Computed properties of CoNi6Sb (P4/mmm)

The starting structure is a calculated one from the Alexandria database (agm005764909).

VASP relaxed the cell in r2SCAN, with PBE PAW potentials (Co, Ni, Sb), a 450 eV cutoff, Gaussian smearing of 0.1 eV. A copy was also relaxed with PBEsol (VASP) and the machine-learned potential PET-OMat-S.

Computing times, on virtual CPUs of a shared Intel Xeon server
Method | k-points | One run
r2SCAN (VASP) | 11×11×6 | not given
r2SCAN (GPAW) | 11×11×6 | 22 min on 8 CPUs
PBEsol (VASP) | 11×11×6 | not given
PET-OMat-S | n/a | under 1 s on 1 CPU
PBEsol+DMFT (w2dynamics) | 10×10×6 | not given
One run is the wall time to compute the 8-atom cell from scratch, at fixed geometry with those k-points, plus any analysis of its bands, orbitals and charges, which differs between methods. DMFT's k-points and times are for primitive cells, which can have fewer atoms, and one run covers its bands and all the iterations of its loop.

r2SCAN tends to overstate a metal's moments. Bulk CoNi6Sb was computed with parallel spins. At its relaxed geometry under PBEsol, one antiparallel start ends within 15 meV per magnetic atom, so the true order is left open. The k-mesh alone can make changes of about 3% in the density of states, so its trend here is hardly resolved.

The crystal is tetragonal (P4/mmm). Its primitive cell in JSON:
{"lattice_angstrom": [[0.0, -2.5492, 2.5492], [0.0, 2.5492, 2.5492], [-7.1656, 0.0, 0.0]], "species": ["Co", "Ni", "Ni", "Ni", "Ni", "Ni", "Ni", "Sb"], "fractional": [[0.0, 0.0, 0.0], [0.5, 0.5, 0.0], [0.5, 0.5, 0.5], [0.0, 0.5, 0.2345], [0.0, 0.5, 0.7655], [0.5, 0.0, 0.2345], [0.5, 0.0, 0.7655], [0.0, 0.0, 0.5]]}

Method | Formation energy (eV/atom) | Spin moment per atom (μB) | Volume per atom (Å³) | Bulk modulus (GPa)
r2SCAN | −0.027 | 0.59 | 11.64 | n/a
PBEsol | −0.056 | 0.51 | 11.45 | n/a
PET-OMat-S | −0.029 | n/a | 11.88 | 178

It has no band gap in r2SCAN, and the states at the Fermi level are mainly Ni d. Dynamical mean-field theory (PBEsol+DMFT in w2dynamics; U = 7.3 eV and J = 0.88 eV on Co d; U = 8.5 eV and J = 0.93 eV on Ni d; a static U of 2 eV on Sb p) describes the paramagnet at 600 K. Such results depend on U and J, and some true Mott insulators stay metals. The paramagnet is a bad metal, in which d electrons of Co scatter too strongly to form quasiparticles, so it has no mass enhancement. It has unscreened d moments of up to 1.5 μB.

At 0 K, PBEsol finds no imaginary vibration at the zone centre.